Relaxed structures: LaAlTiO5

Biaxial strain was applied to LaAlTiO5 in the (001) plane. Positive strain is tensile. Indices refer to the conventional cell of the ordered crystal (C2/c). The atoms and the rest of the lattice relaxed, so that the only stress is the imposed one.

LaAlTiO5 (C2/c), relaxed in HSE06 (VASP):
{"group": "C2/c", "cell": {"a": 6.844, "b": 8.941, "c": 7.114, "beta": 113.28}, "sites": [["Al", "4a", 0, 0, 0], ["La", "4e", 0, 0.317, 0.25], ["O", "4e", 0, 0.0595, 0.25], ["O", "8f", 0.1037, 0.2011, 0.5947], ["O", "8f", 0.1957, 0.4363, 0.9156], ["Ti", "4e", 0, 0.3123, 0.75]]}

LaAlTiO5 (C2/c), -3% biaxial strain in the (001) plane, relaxed in HSE06 (VASP):
{"group": "C2/c", "cell": {"a": 6.641, "b": 8.673, "c": 7.162, "beta": 111.52}, "sites": [["Al", "4a", 0, 0, 0], ["La", "4e", 0, 0.3189, 0.75], ["O", "4e", 0, 0.0561, 0.75], ["O", "8f", 0.1069, 0.2005, 0.0906], ["O", "8f", 0.1941, 0.4326, 0.4201], ["Ti", "4e", 0, 0.3081, 0.25]]}

LaAlTiO5 (C2/c), -3% biaxial strain in the (001) plane, relaxed in PBEsol (VASP):
{"group": "C2/c", "cell": {"a": 6.597, "b": 8.685, "c": 7.118, "beta": 110.97}, "sites": [["Al", "4a", 0, 0, 0], ["La", "4e", 0, 0.3201, 0.25], ["O", "4e", 0, 0.0581, 0.25], ["O", "8f", 0.1087, 0.2002, 0.5908], ["O", "8f", 0.1934, 0.4338, 0.9242], ["Ti", "4e", 0, 0.3095, 0.75]]}

LaAlTiO5 (C2/c), -3% biaxial strain in the (001) plane, relaxed in r2SCAN (VASP):
{"group": "C2/c", "cell": {"a": 6.614, "b": 8.708, "c": 7.128, "beta": 110.75}, "sites": [["Al", "4a", 0, 0, 0], ["La", "4e", 0, 0.3201, 0.25], ["O", "4e", 0, 0.0578, 0.25], ["O", "8f", 0.108, 0.1987, 0.5914], ["O", "8f", 0.1943, 0.4322, 0.9249], ["Ti", "4e", 0, 0.3091, 0.75]]}

LaAlTiO5 (C2/c), -1.5% biaxial strain in the (001) plane, relaxed in HSE06 (VASP):
{"group": "C2/c", "cell": {"a": 6.743, "b": 8.807, "c": 7.134, "beta": 112.38}, "sites": [["Al", "4a", 0, 0, 0], ["La", "4e", 0, 0.3181, 0.25], ["O", "4e", 0, 0.0581, 0.25], ["O", "8f", 0.1055, 0.2005, 0.593], ["O", "8f", 0.1948, 0.4345, 0.9182], ["Ti", "4e", 0, 0.3102, 0.75]]}

LaAlTiO5 (C2/c), -1.5% biaxial strain in the (001) plane, relaxed in PBEsol (VASP):
{"group": "C2/c", "cell": {"a": 6.699, "b": 8.819, "c": 7.093, "beta": 111.92}, "sites": [["Al", "4a", 0, 0, 0], ["La", "4e", 0, 0.3192, 0.25], ["O", "4e", 0, 0.06, 0.25], ["O", "8f", 0.1073, 0.2002, 0.5932], ["O", "8f", 0.1942, 0.4357, 0.9219], ["Ti", "4e", 0, 0.3112, 0.75]]}

LaAlTiO5 (C2/c), -1.5% biaxial strain in the (001) plane, relaxed in r2SCAN (VASP):
{"group": "C2/c", "cell": {"a": 6.715, "b": 8.842, "c": 7.104, "beta": 111.7}, "sites": [["Al", "4a", 0, 0, 0], ["La", "4e", 0, 0.3193, 0.25], ["O", "4e", 0, 0.0594, 0.25], ["O", "8f", 0.1066, 0.1986, 0.5936], ["O", "8f", 0.195, 0.4339, 0.9226], ["Ti", "4e", 0, 0.3105, 0.75]]}

LaAlTiO5 (C2/c), +1.5% biaxial strain in the (001) plane, relaxed in HSE06 (VASP):
{"group": "C2/c", "cell": {"a": 6.949, "b": 9.075, "c": 7.101, "beta": 114.26}, "sites": [["Al", "4a", 0, 0, 0], ["La", "4e", 0, 0.3157, 0.75], ["O", "4e", 0, 0.0602, 0.75], ["O", "8f", 0.1015, 0.2023, 0.0958], ["O", "8f", 0.197, 0.4383, 0.4121], ["Ti", "4e", 0, 0.3144, 0.25]]}

LaAlTiO5 (C2/c), +1.5% biaxial strain in the (001) plane, relaxed in PBEsol (VASP):
{"group": "C2/c", "cell": {"a": 6.903, "b": 9.088, "c": 7.067, "beta": 113.98}, "sites": [["Al", "4a", 0, 0, 0], ["La", "4e", 0, 0.3168, 0.75], ["O", "4e", 0, 0.0621, 0.75], ["O", "8f", 0.1034, 0.202, 0.0962], ["O", "8f", 0.1968, 0.4397, 0.4153], ["Ti", "4e", 0, 0.315, 0.25]]}

LaAlTiO5 (C2/c), +1.5% biaxial strain in the (001) plane, relaxed in r2SCAN (VASP):
{"group": "C2/c", "cell": {"a": 6.92, "b": 9.112, "c": 7.078, "beta": 113.72}, "sites": [["Al", "4a", 0, 0, 0], ["La", "4e", 0, 0.3168, 0.25], ["O", "4e", 0, 0.0612, 0.25], ["O", "8f", 0.103, 0.2001, 0.5966], ["O", "8f", 0.1974, 0.4375, 0.9162], ["Ti", "4e", 0, 0.3139, 0.75]]}

LaAlTiO5 (C2/c), +3% biaxial strain in the (001) plane, relaxed in HSE06 (VASP):
{"group": "C2/c", "cell": {"a": 7.052, "b": 9.209, "c": 7.092, "beta": 115.2}, "sites": [["Al", "4a", 0, 0, 0], ["La", "4e", 0, 0.314, 0.25], ["O", "4e", 0, 0.0607, 0.25], ["O", "8f", 0.0987, 0.2042, 0.5964], ["O", "8f", 0.1985, 0.4407, 0.9081], ["Ti", "4e", 0, 0.3172, 0.75]]}

LaAlTiO5 (C2/c), +3% biaxial strain in the (001) plane, relaxed in PBEsol (VASP):
{"group": "C2/c", "cell": {"a": 7.005, "b": 9.222, "c": 7.062, "beta": 115.03}, "sites": [["Al", "4a", 0, 0, 0], ["La", "4e", 0, 0.3153, 0.75], ["O", "4e", 0, 0.0627, 0.75], ["O", "8f", 0.1009, 0.2038, 0.097], ["O", "8f", 0.1986, 0.442, 0.411], ["Ti", "4e", 0, 0.3175, 0.25]]}

LaAlTiO5 (C2/c), +3% biaxial strain in the (001) plane, relaxed in r2SCAN (VASP):
{"group": "C2/c", "cell": {"a": 7.022, "b": 9.246, "c": 7.072, "beta": 114.76}, "sites": [["Al", "4a", 0, 0, 0], ["La", "4e", 0, 0.3152, 0.25], ["O", "4e", 0, 0.0616, 0.25], ["O", "8f", 0.1006, 0.2019, 0.5974], ["O", "8f", 0.199, 0.4396, 0.9121], ["Ti", "4e", 0, 0.3162, 0.75]]}

LaAlTiO5 (C2/c), +3% biaxial strain in the (001) plane, other dimensions held, relaxed in HSE06 (VASP):
{"group": "C2/c", "cell": {"a": 7.051, "b": 9.209, "c": 7.148, "beta": 113.92}, "sites": [["Al", "4a", 0, 0, 0], ["La", "4e", 0, 0.3121, 0.25], ["O", "4e", 0, 0.0596, 0.25], ["O", "8f", 0.0965, 0.2046, 0.5945], ["O", "8f", 0.1969, 0.4415, 0.9061], ["Ti", "4e", 0, 0.3189, 0.75]]}

LaAlTiO5 (C2/c), +3% biaxial strain in the (001) plane, other dimensions held, relaxed in PBEsol (VASP):
{"group": "C2/c", "cell": {"a": 7.005, "b": 9.222, "c": 7.109, "beta": 113.55}, "sites": [["Al", "4a", 0, 0, 0], ["La", "4e", 0, 0.3133, 0.25], ["O", "4e", 0, 0.0615, 0.25], ["O", "8f", 0.0989, 0.2043, 0.5951], ["O", "8f", 0.1969, 0.4428, 0.9091], ["Ti", "4e", 0, 0.3195, 0.75]]}

LaAlTiO5 (C2/c), +3% biaxial strain in the (001) plane, other dimensions held, relaxed in r2SCAN (VASP):
{"group": "C2/c", "cell": {"a": 7.022, "b": 9.246, "c": 7.12, "beta": 113.31}, "sites": [["Al", "4a", 0, 0, 0], ["La", "4e", 0, 0.3133, 0.75], ["O", "4e", 0, 0.0605, 0.75], ["O", "8f", 0.0988, 0.2021, 0.0956], ["O", "8f", 0.1972, 0.4401, 0.4105], ["Ti", "4e", 0, 0.3178, 0.25]]}
